Relaxed structures: Hf3Zr2TiN6

A uniaxial stress strained Hf3Zr2TiN6 along [100]. Positive strain is tensile. Indices refer to the conventional cell of the ordered crystal (Cm). The atoms and the rest of the lattice relaxed, so that the only stress is the imposed one.

Hf3Zr2TiN6 (Cm), -1% uniaxial strain along [100], relaxed in PBE (VASP):
{"group": "Cm", "cell": {"a": 13.817, "b": 3.197, "c": 6.389, "beta": 102.79}, "sites": [["Hf", "2a", 0.0048, 0.5, 0.2497], ["Hf", "2a", 0.3297, 0.5, 0.413], ["Hf", "2a", 0.3306, 0.5, 0.9174], ["N", "2a", 0.167, 0.5, 0.3234], ["N", "2a", 0.1704, 0.5, 0.8468], ["N", "2a", 0.3329, 0, 0.1666], ["N", "2a", 0.3345, 0, 0.6674], ["N", "2a", 0.4953, 0.5, 0.4901], ["N", "2a", 0.5, 0.5, 0.0064], ["Ti", "2a", 0.1649, 0, 0.0802], ["Zr", "2a", 0.0047, 0.5, 0.7541], ["Zr", "2a", 0.1653, 0, 0.585]]}

Hf3Zr2TiN6 (Cm), -0.5% uniaxial strain along [100], relaxed in PBE (VASP):
{"group": "Cm", "cell": {"a": 13.887, "b": 3.194, "c": 6.386, "beta": 102.96}, "sites": [["Hf", "2a", 0.0049, 0.5, 0.2499], ["Hf", "2a", 0.3296, 0.5, 0.4129], ["Hf", "2a", 0.3305, 0.5, 0.9172], ["N", "2a", 0.1671, 0.5, 0.3233], ["N", "2a", 0.1705, 0.5, 0.8467], ["N", "2a", 0.3331, 0, 0.1666], ["N", "2a", 0.3345, 0, 0.6674], ["N", "2a", 0.4953, 0.5, 0.4903], ["N", "2a", 0.4997, 0.5, 0.0063], ["Ti", "2a", 0.1647, 0, 0.0803], ["Zr", "2a", 0.0048, 0.5, 0.7543], ["Zr", "2a", 0.1653, 0, 0.5848]]}

Hf3Zr2TiN6 (Cm), +0.5% uniaxial strain along [100], relaxed in PBE (VASP):
{"group": "Cm", "cell": {"a": 14.026, "b": 3.188, "c": 6.381, "beta": 103.27}, "sites": [["Hf", "2a", 0.1698, 0, 0.083], ["Hf", "2a", 0.1706, 0, 0.5873], ["Hf", "2a", 0.4946, 0, 0.7497], ["N", "2a", 0.0008, 0, 0.994], ["N", "2a", 0.0049, 0, 0.5095], ["N", "2a", 0.1655, 0.5, 0.3327], ["N", "2a", 0.1666, 0.5, 0.8333], ["N", "2a", 0.3294, 0, 0.1533], ["N", "2a", 0.3327, 0, 0.6768], ["Ti", "2a", 0.3356, 0.5, 0.9195], ["Zr", "2a", 0.3347, 0.5, 0.4155], ["Zr", "2a", 0.4948, 0, 0.2454]]}

Hf3Zr2TiN6 (Cm), +1% uniaxial strain along [100], relaxed in PBE (VASP):
{"group": "Cm", "cell": {"a": 14.096, "b": 3.185, "c": 6.378, "beta": 103.42}, "sites": [["Hf", "2a", 0.0056, 0.5, 0.2506], ["Hf", "2a", 0.3293, 0.5, 0.4126], ["Hf", "2a", 0.3301, 0.5, 0.9168], ["N", "2a", 0.1674, 0.5, 0.3232], ["N", "2a", 0.1707, 0.5, 0.8468], ["N", "2a", 0.3336, 0, 0.1667], ["N", "2a", 0.3345, 0, 0.6672], ["N", "2a", 0.4951, 0.5, 0.4906], ["N", "2a", 0.499, 0.5, 0.0059], ["Ti", "2a", 0.1642, 0, 0.0805], ["Zr", "2a", 0.0054, 0.5, 0.7547], ["Zr", "2a", 0.1652, 0, 0.5843]]}

Hf3Zr2TiN6 (Cm), +1% uniaxial strain along [100], other dimensions held, relaxed in PBE (VASP):
{"group": "Cm", "cell": {"a": 14.096, "b": 3.191, "c": 6.387, "beta": 103.25}, "sites": [["Hf", "2a", 0.0057, 0.5, 0.2505], ["Hf", "2a", 0.3293, 0.5, 0.4126], ["Hf", "2a", 0.33, 0.5, 0.9169], ["N", "2a", 0.1674, 0.5, 0.3233], ["N", "2a", 0.1707, 0.5, 0.8467], ["N", "2a", 0.3336, 0, 0.1668], ["N", "2a", 0.3345, 0, 0.6673], ["N", "2a", 0.495, 0.5, 0.4905], ["N", "2a", 0.499, 0.5, 0.006], ["Ti", "2a", 0.1642, 0, 0.0805], ["Zr", "2a", 0.0054, 0.5, 0.7547], ["Zr", "2a", 0.1652, 0, 0.5844]]}
